Relaxed structures: CoAlF6

In CoAlF6, one Al atom in 4 was replaced by Si, Sn or Hg. All runs used one cell of 32 atoms, in which the atoms and the lattice relaxed.

Si substituting for Al in CoAlF6 (R-3), 1 in 4, spin-polarized, relaxed in r2SCAN:
{"group": "R-3", "cell": {"a": 9.788, "c": 12.927}, "sites": [["Al", "9d", 0, 0.5, 0.5], ["Co", "3a", 0, 0, 0], ["Co", "9e", 0, 0.5, 0], ["F", "18f", 0.0023, 0.3049, 0.7507], ["F", "18f", 0.0046, 0.8082, 0.7542], ["F", "18f", 0.0167, 0.8676, 0.4246], ["F", "18f", 0.0316, 0.1749, 0.9142], ["Si", "3b", 0, 0, 0.5]]}

Si substituting for Al in CoAlF6 (R-3), 1 in 4, spin-polarized, relaxed in PBEsol:
{"group": "R-3", "cell": {"a": 9.938, "c": 12.891}, "sites": [["Al", "9d", 0, 0.5, 0.5], ["Co", "3a", 0, 0, 0], ["Co", "9e", 0, 0.5, 0], ["F", "18f", 0.0038, 0.8017, 0.7525], ["F", "18f", 0.0046, 0.3018, 0.7517], ["F", "18f", 0.0211, 0.8717, 0.424], ["F", "18f", 0.0352, 0.1724, 0.9137], ["Si", "3b", 0, 0, 0.5]]}

Sn substituting for Al in CoAlF6 (R-3), 1 in 4, spin-polarized, relaxed in r2SCAN:
{"group": "R-3", "cell": {"a": 9.913, "c": 13.158}, "sites": [["Al", "9d", 0, 0.5, 0.5], ["Co", "3a", 0, 0, 0], ["Co", "9e", 0, 0.5, 0], ["F", "18f", 0.002, 0.8406, 0.413], ["F", "18f", 0.002, 0.699, 0.2407], ["F", "18f", 0.0055, 0.8046, 0.7495], ["F", "18f", 0.0418, 0.1748, 0.9142], ["Sn", "3b", 0, 0, 0.5]]}

Sn substituting for Al in CoAlF6 (R-3), 1 in 4, spin-polarized, relaxed in PBEsol:
{"group": "R-3", "cell": {"a": 10.041, "c": 13.134}, "sites": [["Al", "9d", 0, 0.5, 0.5], ["Co", "3a", 0, 0, 0], ["Co", "9e", 0, 0.5, 0], ["F", "18f", 0.0037, 0.7042, 0.2397], ["F", "18f", 0.0053, 0.8431, 0.4128], ["F", "18f", 0.0075, 0.8015, 0.7484], ["F", "18f", 0.0469, 0.1736, 0.9147], ["Sn", "3b", 0, 0, 0.5]]}

Hg substituting for Al in CoAlF6 (R-3), 1 in 4, spin-polarized, relaxed in r2SCAN (doubtful: two programs disagree under PBEsol):
{"group": "R-3", "cell": {"a": 9.826, "c": 13.452}, "sites": [["Al", "9d", 0, 0.5, 0.5], ["Co", "3a", 0, 0, 0], ["Co", "9e", 0, 0.5, 0], ["F", "18f", 0.0033, 0.8253, 0.3983], ["F", "18f", 0.0089, 0.6985, 0.2336], ["F", "18f", 0.0123, 0.8125, 0.7508], ["F", "18f", 0.0439, 0.1728, 0.9178], ["Hg", "3b", 0, 0, 0.5]]}

Hg substituting for Al in CoAlF6 (R-3), 1 in 4, spin-polarized, relaxed in PBEsol (doubtful: two programs disagree under PBEsol):
{"group": "R-3", "cell": {"a": 10.0, "c": 13.356}, "sites": [["Al", "9d", 0, 0.5, 0.5], ["Co", "3a", 0, 0, 0], ["Co", "9e", 0, 0.5, 0], ["F", "18f", 0.0081, 0.8296, 0.4], ["F", "18f", 0.0098, 0.7039, 0.2332], ["F", "18f", 0.0134, 0.8084, 0.7481], ["F", "18f", 0.0507, 0.1733, 0.917], ["Hg", "3b", 0, 0, 0.5]]}
